Relaxed structures: NaIrS2

Films of NaIrS2 with (11-20) faces were cut to different thicknesses. Each has the bulk's composition, and bare surfaces. Indices refer to the conventional cell of the ordered crystal (P-3m1). The in-plane lattice was held at the bulk's, and all atoms relaxed.

The (11-20) surface of NaIrS2 (P-3m1), 3.6 Å film, relaxed in r2SCAN:
8
Lattice="6.2627 0 0 0 6.3012 0 0 0 14.8157" pbc="T T F"
S 4.259 1.575 6.206
S 2.004 4.726 6.206
Na 0 0 7.405
Ir 3.131 0 7.408
Na 0 3.151 7.411
Ir 3.131 3.151 7.408
S 2.004 1.575 8.61
S 4.259 4.726 8.61

The (11-20) surface of NaIrS2 (P-3m1), 3.6 Å film, relaxed in PBEsol:
8
Lattice="6.2293 0 0 0 6.2896 0 0 0 14.8157" pbc="T T F"
S 4.227 1.572 6.206
S 2.002 4.717 6.206
Na 0 0 7.407
Ir 3.115 0 7.408
Na 0 3.145 7.409
Ir 3.115 3.145 7.408
S 2.002 1.572 8.61
S 4.227 4.717 8.61

The (11-20) surface of NaIrS2 (P-3m1), 5.4 Å film, relaxed in r2SCAN:
12
Lattice="6.2627 0 0 0 6.3012 0 0 0 16.6313" pbc="T T F"
Na 0 3.151 6.331
S 4.288 1.168 6.542
S 1.975 5.133 6.542
Ir 3.131 3.151 6.74
Na 0 0 8.316
Ir 3.131 0 8.316
S 1.961 2.01 8.316
S 4.302 4.292 8.316
Ir 3.131 3.151 9.892
S 4.288 1.168 10.089
S 1.975 5.133 10.089
Na 0 3.151 10.301

The (11-20) surface of NaIrS2 (P-3m1), 5.4 Å film, relaxed in PBEsol:
12
Lattice="6.2293 0 0 0 6.2896 0 0 0 16.6313" pbc="T T F"
Na 0 3.145 6.311
S 4.231 1.16 6.548
S 1.998 5.129 6.548
Ir 3.115 3.145 6.759
Na 0 0 8.316
Ir 3.115 0 8.316
S 1.935 2 8.316
S 4.295 4.289 8.316
Ir 3.115 3.145 9.873
S 4.231 1.16 10.083
S 1.998 5.129 10.083
Na 0 3.145 10.32

The (11-20) surface of NaIrS2 (P-3m1), 7.3 Å film, relaxed in r2SCAN:
16
Lattice="6.2627 0 0 0 6.3012 0 0 0 18.447" pbc="T T F"
Na 0 3.151 6.416
S 4.303 1.16 6.528
S 1.96 5.142 6.528
Ir 3.131 3.151 6.7
Na 0 0 8.074
Ir 3.131 0 8.315
S 1.997 2.058 8.325
S 4.265 4.243 8.325
S 4.265 1.093 10.122
Ir 3.131 3.151 10.132
S 1.997 5.209 10.122
Na 0 3.151 10.373
Ir 3.131 0 11.747
S 1.96 1.991 11.919
S 4.303 4.31 11.919
Na 0 0 12.031

The (11-20) surface of NaIrS2 (P-3m1), 7.3 Å film, relaxed in PBEsol:
16
Lattice="6.2293 0 0 0 6.2896 0 0 0 18.447" pbc="T T F"
Na 0 3.145 6.398
S 4.24 1.153 6.522
S 1.989 5.136 6.522
Ir 3.115 3.145 6.706
Na 0 0 8.049
Ir 3.115 0 8.318
S 2.003 2.051 8.333
S 4.227 4.238 8.333
S 4.227 1.093 10.114
Ir 3.115 3.145 10.129
S 2.003 5.196 10.114
Na 0 3.145 10.397
Ir 3.115 0 11.741
S 1.989 1.992 11.925
S 4.24 4.298 11.925
Na 0 0 12.049

The (11-20) surface of NaIrS2 (P-3m1), 9.1 Å film, relaxed in r2SCAN:
20
Lattice="6.2627 0 0 0 6.3012 0 0 0 20.2626" pbc="T T F"
Na 0 3.151 6.364
S 4.313 1.156 6.526
S 1.95 5.145 6.526
Ir 3.131 3.151 6.686
Na 0 0 8.107
Ir 3.131 0 8.311
S 2.026 2.057 8.322
S 4.237 4.244 8.322
S 4.34 1.056 10.131
Na 0 3.151 10.131
Ir 3.131 3.151 10.131
S 1.922 5.246 10.131
S 2.026 2.057 11.941
S 4.237 4.244 11.941
Ir 3.131 0 11.951
Na 0 0 12.155
Ir 3.131 3.151 13.577
S 4.313 1.156 13.737
S 1.95 5.145 13.737
Na 0 3.151 13.899

The (11-20) surface of NaIrS2 (P-3m1), 9.1 Å film, relaxed in PBEsol:
20
Lattice="6.2293 0 0 0 6.2896 0 0 0 20.2626" pbc="T T F"
Na 0 3.145 6.346
S 4.252 1.15 6.526
S 1.977 5.14 6.526
Ir 3.115 3.145 6.69
Na 0 0 8.097
Ir 3.115 0 8.317
S 2.032 2.051 8.329
S 4.197 4.238 8.329
S 4.292 1.054 10.131
Na 0 3.145 10.131
Ir 3.115 3.145 10.131
S 1.937 5.235 10.131
Ir 3.115 0 11.946
S 2.032 2.051 11.933
S 4.197 4.238 11.933
Na 0 0 12.166
Ir 3.115 3.145 13.572
S 4.252 1.15 13.736
S 1.977 5.14 13.736
Na 0 3.145 13.916
